Computed properties of Cu3RhCo2Al6 (Cmmm)

Cu3RhCo2Al6 was built from Ru3RhCo2Al6 (Cmmm; itself made from RuAl by substitution) by replacing Ru by Cu.

How was it computed?
GPAW relaxed the cell in PBEsol, with GPAW's PBE PAW data sets, plane waves to 650 eV, Gaussian smearing of 0.1 eV. That geometry also served for LAK (VASP). A copy was also relaxed with the machine-learned potential PET-OMat-S.

Computing times, on virtual CPUs of a shared Intel Xeon server
Method | k-points | One run
PBEsol (GPAW) | 6×6×11 | 5.9 min on 8 CPUs
LAK (VASP) | 6×6×11 | not given
PET-OMat-S | n/a | under 1 s on 1 CPU
One run is the wall time to compute the 12-atom cell from scratch, at fixed geometry with those k-points, plus any analysis of its bands, orbitals and charges, which differs between methods.

The density of states is a broadened average over interpolated bands, and can be 20% or more from the value at the Fermi level itself. The spins were started parallel, and another order may lie lower.

Where are the atoms?
The crystal is orthorhombic (Cmmm). Its primitive cell in extended XYZ format, in Å:
12
Lattice="7.4166 5.5427 0 -9.2589 -0.0172 0 0 0 2.9148" pbc="T T T"
Al -4.629 -0.009 0
Al 0.049 4.674 0
Al -2.844 3.71 0
Al 3.708 2.771 0
Al 1.002 1.816 0
Al -1.891 0.851 0
Co -6.432 0.925 1.457
Co 4.59 4.6 1.457
Cu 0 0 1.457
Cu 1.877 3.696 1.457
Cu -3.719 1.83 1.457
Rh -0.921 2.763 1.457

What does the calculation predict?
Property | Method and value
Formation energy (eV/atom) | PBEsol gives −0.479, PET-OMat-S gives −0.474
Spin moment per atom (μB) | PBEsol gives 0.03, LAK gives 0.17
Volume per atom (Å³) | PBEsol gives 12.43, PET-OMat-S gives 12.72
Bulk modulus (GPa) | PET-OMat-S gives 146
Density of states within 0.4 eV of E_F (states/eV per atom) | PBEsol gives 0.46, LAK gives 0.32

It has no band gap in PBEsol. With 8×8×14 k-points in place of 6×6×11, PBEsol gives a spin moment per atom of 0.00 μB.

What is known of its stability?
At 0 K, PET-OMat-S finds no imaginary vibration in a supercell of 48 atoms.